TlHSe (Pm)

TlHSe was derived from CsHSe (Pm) by replacing Cs by Tl.

Structure relaxed by rev-vdW-DF2 in the program Quantum ESPRESSO. Also run on that structure: the hybrid HSE06 (VASP) and LDA+SOC (VASP). Relaxed separately: r2SCAN+rVV10 (VASP).

Computing times, on virtual CPUs of a shared Intel Xeon server
Method | k-points | One run
rev-vdW-DF2 (Quantum ESPRESSO) | 8×7×7 | 3.7 min on 2 CPUs
LDA+SOC (VASP) | 8×7×7 | not given
r2SCAN+rVV10 (VASP) | 8×7×7 | not given
PBE0 (VASP) | 4×4×4 | not given
HSE06 (VASP) | 4×4×4 | not given
RPA@r2SCAN (VASP) | n/a | not given
One run is the wall time to compute the 3-atom cell from scratch, at fixed geometry with those k-points, plus any analysis of its bands, orbitals and charges, which differs between methods. Semilocal runs correct the energies, forces and stresses of HSE06 (VASP) for a coarse k-mesh, and a single run's time leaves them out. The RPA's time for a cell covers about twenty starts of its program, on the primitive cell and several k-meshes, which count as one run.

The cell's proportions changed by 44% as it relaxed. A machine-learned potential finds that this structure, once disturbed, distorts and gains at least 21 meV per atom. The HSE06 k-mesh is coarse, which can put its gap about 0.05 eV off.

The crystal is monoclinic (Pm). Its primitive cell in POSCAR format:
TlHSe
1.0
4.0418 0 0.038
0 4.5323 0
-1.4188 0 3.8611
H Se Tl
1 1 1
Direct
0.5948 0.5 0.4235
0.3589 0.5 0.6342
0.9806 0 0.024

Property | rev-vdW-DF2 | HSE06 | LDA+SOC | r2SCAN+rVV10
Band gap (eV) | 0.39 | 0.88 | 0.00 | 0.52
Formation energy (eV/atom) | −0.155 | n/a | n/a | −0.206
Volume per atom (Å³) | 23.66 | n/a | n/a | 23.19
Bulk modulus (GPa) | 18 | n/a | n/a | 21
Harmonic-mean electron mass (m_e) | 0.362 | 0.346 | n/a | 0.348
Harmonic-mean hole mass (m_e) | 0.23 | 0.25 | n/a | 0.25
Shear modulus (GPa) | 5 | n/a | n/a | 6
Highest TO phonon at Γ (cm⁻¹) | 2207 | n/a | n/a | 2313

In rev-vdW-DF2 the gap is indirect; the valence edge is mainly Se p and Tl s; the conduction edge is mainly Tl p. AK13 in the program VASP disagrees on the band gap, giving 1.98 eV. PBE0 typically makes a semiconductor's gap 0.5 eV too wide. The hybrid PBE0 in the program VASP disagrees on the band gap, giving 1.51 eV.

At 0 K, rev-vdW-DF2 finds no imaginary vibration at the zone centre. The RPA's numerical error is about 5 meV per atom in a crystal with a clear gap and 15 in one without, or at times three times that, so it doesn't resolve smaller differences. In RPA@r2SCAN (VASP), at the rev-vdW-DF2 geometry and so with some strain energy, this crystal's formation energy from the elements is −0.189 eV/atom.